Magnetic moments of Sr3MnGe2O9 (C2/c)

The starting structure is that of SrGeO3 (C2/c), with the Ge on one of its sites replaced by Mn.

Method
VASP relaxed the atoms and the lattice in PBE+U, with PBE PAW potentials (O, Mn_pv, Ge_d, Sr_sv), a 520 eV cutoff, Gaussian smearing of 0.05 eV, U = 3.9 eV on Mn d and 4×4×2 k-points along the computed cell's own vectors. r2SCAN was run once at that geometry, with no U, from the same starting spins. The spins are collinear and spin–orbit coupling is left out, so no moment has an orbital part. An atom's moment is the part within a sphere round it, so the atoms' moments needn't add up to the cell's. In a test, such moments on V to Ni lay typically 0.2 to 0.4 μB from measured ordered moments. In a test, a search of spin orders like the one below ended with antiparallel spins for three in four known antiferromagnets, and with parallel ones for seven in eight ferromagnets.

Computing times, on virtual CPUs of a shared server
Method | k-points | Work | Runs | Total CPU time
PBE+U (VASP) | 4×4×2 | 1 cell of 30 atoms, relaxed | 4 | 4.9 h
r2SCAN (VASP) | 4×4×2 | 1 cell of 30 atoms, fixed geometry | 1 | 3.4 h
A total includes any relaxation, mostly from another method's geometry, and further runs for band edges, spin states, other properties or references, whose cells and meshes can differ.

The PBE+U formation energy is against the pure elements, each relaxed by the same method but with no U on Mn. It includes the fitted corrections of Wang et al. (2021) that the Materials Project uses: −0.687 eV for each O and −1.668 eV for each Mn. In a test on known compounds, such values lay typically 0.05 eV per atom from measured enthalpies, and over 0.18 in one case of ten. It doesn't show whether the crystal is stable against other compounds.

Results
Net spin moment of the 30-atom cell: PBE+U gives 6.00 μB, r2SCAN gives 6.01 μB
Formation energy: PBE+U gives −2.607 eV/atom
Volume: PBE+U gives 16.56 Å³ per atom

In PBE+U the state given has parallel spins, and a gap at the computed k-points. Its spins started with sizes of 5 μB on Mn. The crystal was first relaxed from a start with parallel spins, and one other pattern of signs was then tried at that geometry. The first state is the one given. The other had antiparallel spins that cancel, and lay 3 meV per atom of Mn above it. So small a difference leaves the true order open. The relaxation kept the symmetry of the atoms and their starting spins. Any distortions of under 0.02 Å were then averaged out.

Structure
The crystal is monoclinic, C2/c (No. 15), with a = 12.935 Å, b = 7.363 Å, c = 11.253 Å, β = 112.0°. These and the sites are of the conventional cell, and the computed one has 30 atoms.

Element | Site | Position | Spin moment in PBE+U (μB) | Spin moment in r2SCAN (μB)
O | 4e | 0, 0.6416, 1/4 | 0.00 | 0.00
O | 8f | 0.0510, 0.0635, 0.3999 | −0.08 | −0.02
O | 8f | 0.1244, 0.2973, 0.2483 | 0.03 | 0.06
O | 8f | 0.2744, 0.0982, 0.1023 | 0.00 | 0.00
O | 8f | 0.1228, 0.5968, 0.0925 | 0.00 | 0.00
Mn | 4e | 0, 0.1592, 1/4 | 2.98 | 2.76
Ge | 8f | 0.3705, 0.0439, 0.2538 | 0.01 | 0.01
Sr | 4d | 1/4, 3/4, 0 | 0.00 | 0.00
Sr | 8f | 0.0907, 0.2495, 0.0018 | 0.00 | 0.00